Relaxed structures: CaMoO4

The amount of Sr in CaMoO4 was varied, by putting it in place of one Ca atom in cells of 60 and 24 atoms. In each cell the atoms and the lattice relaxed.

Sr substituting for Ca in CaMoO4 (I41/a), 10% Sr, relaxed in HSE06:
{"group": "I-4", "cell": {"a": 11.759, "c": 11.524}, "sites": [["Ca", "2d", 0, 0.5, 0.75], ["Ca", "8g", 0.1, 0.2006, 0.2514], ["Ca", "8g", 0.1013, 0.7001, 0.5007], ["Mo", "2b", 0, 0, 0.5], ["Mo", "2c", 0, 0.5, 0.25], ["Mo", "8g", 0.1, 0.2011, 0.7466], ["Mo", "8g", 0.1008, 0.6977, 0.9991], ["O", "8g", 0.0091, 0.3745, 0.3332], ["O", "8g", 0.0102, 0.8744, 0.417], ["O", "8g", 0.0253, 0.3091, 0.0818], ["O", "8g", 0.0264, 0.8097, 0.665], ["O", "8g", 0.0715, 0.3904, 0.583], ["O", "8g", 0.0757, 0.8877, 0.1714], ["O", "8g", 0.091, 0.3257, 0.8312], ["O", "8g", 0.0916, 0.8211, 0.9133], ["O", "8g", 0.2084, 0.2744, 0.4168], ["O", "8g", 0.211, 0.7744, 0.3363], ["Sr", "2a", 0, 0, 0]]}

Sr substituting for Ca in CaMoO4 (I41/a), 10% Sr, relaxed in PBEsol:
{"group": "I-4", "cell": {"a": 11.678, "c": 11.37}, "sites": [["Ca", "2d", 0, 0.5, 0.75], ["Ca", "8g", 0.0999, 0.2008, 0.2513], ["Ca", "8g", 0.1013, 0.7001, 0.5007], ["Mo", "2b", 0, 0, 0.5], ["Mo", "2c", 0, 0.5, 0.25], ["Mo", "8g", 0.0999, 0.2013, 0.7464], ["Mo", "8g", 0.1009, 0.6977, 0.999], ["O", "8g", 0.011, 0.3728, 0.3352], ["O", "8g", 0.0125, 0.8727, 0.415], ["O", "8g", 0.0269, 0.3112, 0.0837], ["O", "8g", 0.0284, 0.812, 0.663], ["O", "8g", 0.0697, 0.3883, 0.5852], ["O", "8g", 0.0742, 0.8852, 0.1696], ["O", "8g", 0.0891, 0.3275, 0.8332], ["O", "8g", 0.0894, 0.8227, 0.9111], ["O", "8g", 0.2103, 0.2726, 0.415], ["O", "8g", 0.2133, 0.7726, 0.3383], ["Sr", "2a", 0, 0, 0]]}

Sr substituting for Ca in CaMoO4 (I41/a), 10% Sr, relaxed in r2SCAN:
{"group": "I-4", "cell": {"a": 11.729, "c": 11.447}, "sites": [["Ca", "2d", 0, 0.5, 0.75], ["Ca", "8g", 0.1, 0.2007, 0.2513], ["Ca", "8g", 0.1013, 0.7001, 0.5006], ["Mo", "2b", 0, 0, 0.5], ["Mo", "2c", 0, 0.5, 0.25], ["Mo", "8g", 0.1, 0.2013, 0.7466], ["Mo", "8g", 0.1008, 0.6976, 0.9991], ["O", "8g", 0.0107, 0.3733, 0.3344], ["O", "8g", 0.0119, 0.8732, 0.4159], ["O", "8g", 0.0266, 0.3107, 0.083], ["O", "8g", 0.0277, 0.8115, 0.6638], ["O", "8g", 0.0702, 0.3888, 0.5842], ["O", "8g", 0.0747, 0.8856, 0.1703], ["O", "8g", 0.0896, 0.3271, 0.8324], ["O", "8g", 0.0899, 0.8219, 0.9117], ["O", "8g", 0.21, 0.2732, 0.4157], ["O", "8g", 0.2127, 0.7731, 0.3374], ["Sr", "2a", 0, 0, 0]]}

Sr substituting for Ca in CaMoO4 (I41/a), 25% Sr, relaxed in HSE06:
24
Lattice="-2.6441 2.6424 5.8031 2.6441 -2.6424 5.8031 5.2931 5.2896 0" pbc="T T T"
O 3.879 3.428 0.93
O 1.348 1.883 0.974
Ca 0.001 2.644 2.906
Mo 2.648 5.288 2.917
O 1.894 1.284 3.836
O 3.371 4.024 3.905
O -0.728 1.288 4.847
O 0.73 3.999 4.847
O 4.474 1.242 4.856
O 6.109 4.05 4.856
Ca 2.653 -2.631 5.803
Mo 0.03 0.017 5.805
Mo 5.261 -0.015 5.805
Ca 2.637 2.633 5.803
O 4.061 4.506 6.733
O 1.299 0.761 6.777
O -1.253 1.906 7.698
O 1.256 3.381 7.698
O 3.999 1.907 7.772
O 6.584 3.385 7.772
Mo 0.001 2.644 8.688
Sr 2.648 5.288 8.701
O 0.752 1.36 9.639
O 4.569 3.91 9.708

Sr substituting for Ca in CaMoO4 (I41/a), 25% Sr, relaxed in PBEsol:
24
Lattice="-2.6256 2.6234 5.7246 2.6256 -2.6234 5.7246 5.2569 5.2526 0" pbc="T T T"
O 3.854 3.443 0.939
O 1.328 1.841 0.983
Ca 0.001 2.625 2.868
Mo 2.63 5.251 2.869
O 1.847 1.287 3.81
O 3.376 3.992 3.874
O 4.408 1.233 4.763
O -0.754 1.291 4.765
O 0.757 3.958 4.765
O 6.103 4.022 4.763
Ca 2.636 -2.611 5.724
Mo 0.031 0.02 5.727
Mo 5.223 -0.017 5.727
Ca 2.618 2.613 5.724
O 1.301 0.785 6.708
O 4.032 4.436 6.663
O -1.245 1.862 7.571
O 3.959 1.862 7.642
O 1.248 3.388 7.571
O 6.552 3.393 7.642
Mo 0.001 2.625 8.579
Sr 2.63 5.251 8.582
O 0.781 1.34 9.534
O 4.509 3.886 9.598

Sr substituting for Ca in CaMoO4 (I41/a), 25% Sr, relaxed in r2SCAN:
24
Lattice="-2.6376 2.6356 5.764 2.6376 -2.6356 5.764 5.2805 5.2765 0" pbc="T T T"
O 3.868 3.449 0.936
O 1.337 1.857 0.981
Ca 0.001 2.637 2.887
Mo 2.642 5.275 2.892
O 1.864 1.289 3.826
O 3.383 4.014 3.893
O 4.436 1.237 4.806
O -0.75 1.293 4.805
O 0.753 3.981 4.805
O 6.122 4.043 4.806
Ca 2.648 -2.624 5.764
Mo 0.031 0.02 5.766
Mo 5.247 -0.017 5.766
Ca 2.63 2.626 5.764
O 1.303 0.781 6.745
O 4.053 4.466 6.7
O -1.248 1.879 7.631
O 1.251 3.395 7.631
O 3.981 1.879 7.705
O 6.578 3.4 7.705
Mo 0.001 2.637 8.636
Sr 2.642 5.275 8.641
O 0.776 1.35 9.59
O 4.538 3.901 9.657
